Relaxed structures: InCu3O2

The amount of N in InCu3O2 was varied, by putting it in place of one O atom (4-fold site) in cells of 24 and 12 atoms. In each cell the atoms and the lattice relaxed.

N substituting for O (4-fold site) in InCu3O2 (P2), 12.5% N, relaxed in PBE (Quantum ESPRESSO):
{"group": "C2", "cell": {"a": 8.954, "b": 8.723, "c": 9.711, "beta": 108.93}, "sites": [["Cu", "4c", 0.0896, 0.1147, 0.899], ["Cu", "4c", 0.0984, 0.6292, 0.9011], ["Cu", "4c", 0.1517, 0.1314, 0.6091], ["Cu", "4c", 0.1623, 0.8647, 0.1107], ["Cu", "4c", 0.171, 0.3788, 0.1113], ["Cu", "4c", 0.2193, 0.1423, 0.3189], ["In", "4c", 0.0339, 0.4135, 0.3446], ["In", "4c", 0.0852, 0.7942, 0.3843], ["N", "2a", 0, 0.9857, 0], ["O", "2a", 0, 0.4984, 0], ["O", "4c", 0.1149, 0.0382, 0.4259], ["O", "4c", 0.1637, 0.2452, 0.779], ["O", "4c", 0.1656, 0.7557, 0.776]]}

N substituting for O (4-fold site) in InCu3O2 (P2), 25% N, relaxed in PBE (Quantum ESPRESSO):
12
Lattice="0 -4.6698 0 -4.739 0 -0.4231 -1.0111 0 -8.4352" pbc="T T T"
Cu -4.56 -1.379 -7.933
Cu -2.229 -3.677 -7.672
O -0.912 -0.019 -6.775
In -4.274 -3.321 -5.81
Cu -1.953 -0.962 -5.595
O -2.875 -2.018 -4.429
Cu -3.797 -0.962 -3.264
In -1.476 -3.321 -3.048
O -4.839 -0.019 -2.083
Cu -3.521 -3.677 -1.187
Cu -1.191 -1.379 -0.925
N -2.37 -2.614 -0.212
